Relaxed structures: Zr2Ge2TeO

Hydrostatic pressure was applied to Zr2Ge2TeO. The atoms and the lattice relaxed at each pressure.

Zr2Ge2TeO (P4mm), at 2.5 GPa, relaxed in PBE:
{"group": "P4mm", "cell": {"a": 3.512, "c": 8.985}, "sites": [["Ge", "2c", 0, 0.5, 0.9831], ["O", "1b", 0.5, 0.5, 0.6827], ["Te", "1a", 0, 0, 0.3926], ["Zr", "1a", 0, 0, 0.731], ["Zr", "1b", 0.5, 0.5, 0.2275]]}

Zr2Ge2TeO (P4mm), at 5 GPa, relaxed in PBE:
{"group": "P4mm", "cell": {"a": 3.489, "c": 8.91}, "sites": [["Ge", "2c", 0, 0.5, 0.9831], ["O", "1b", 0.5, 0.5, 0.681], ["Te", "1a", 0, 0, 0.3941], ["Zr", "1a", 0, 0, 0.73], ["Zr", "1b", 0.5, 0.5, 0.2286]]}

Zr2Ge2TeO (P4mm), at 7.5 GPa, relaxed in PBE:
{"group": "P4mm", "cell": {"a": 3.469, "c": 8.845}, "sites": [["Ge", "2c", 0, 0.5, 0.9832], ["O", "1b", 0.5, 0.5, 0.6797], ["Te", "1a", 0, 0, 0.3953], ["Zr", "1a", 0, 0, 0.7291], ["Zr", "1b", 0.5, 0.5, 0.2295]]}

Zr2Ge2TeO (P4mm), at 10 GPa, relaxed in PBE:
{"group": "P4mm", "cell": {"a": 3.449, "c": 8.787}, "sites": [["Ge", "2c", 0, 0.5, 0.9833], ["O", "1b", 0.5, 0.5, 0.6785], ["Te", "1a", 0, 0, 0.3963], ["Zr", "1a", 0, 0, 0.7285], ["Zr", "1b", 0.5, 0.5, 0.2302]]}
